Relaxed structures: MnMoPtNi

In MnMoPtNi, a fraction x of the Mo atoms was replaced by W. Every composition used one cell of 8 atoms with 2 of these sites, and the atoms and the lattice relaxed.

MnMoPtNi (Pmmm), spin-polarized, relaxed in PBEsol (VASP) (doubtful):
{"group": "Pmmm", "cell": {"a": 3.556, "b": 3.723, "c": 3.898}, "sites": [["Mn", "1a", 0, 0, 0], ["Mo", "1f", 0.5, 0.5, 0], ["Ni", "1g", 0, 0.5, 0.5], ["Pt", "1d", 0.5, 0, 0.5]]}

MnWPtNi (Pmmm), spin-polarized, relaxed in PBEsol (VASP) (doubtful):
{"group": "Pmmm", "cell": {"a": 3.551, "b": 3.709, "c": 3.914}, "sites": [["Mn", "1a", 0, 0, 0], ["Ni", "1g", 0, 0.5, 0.5], ["Pt", "1d", 0.5, 0, 0.5], ["W", "1f", 0.5, 0.5, 0]]}
